Relaxed structures: Li2GaAlGe2

The Al and Ga atoms of Li2GaAlGe2 were arranged in different patterns on the sites that they share. All patterns used one cell of 24 atoms with 8 of these sites, and the atoms and the lattice relaxed.

Li2GaAlGe2 (P-4m2), relaxed in PBE (GPAW):
{"group": "P-4m2", "cell": {"a": 4.273, "c": 6.035}, "sites": [["Al", "1b", 0.5, 0.5, 0], ["Ga", "1d", 0, 0, 0.5], ["Ge", "2g", 0, 0.5, 0.2475], ["Li", "1a", 0, 0, 0], ["Li", "1c", 0.5, 0.5, 0.5]]}
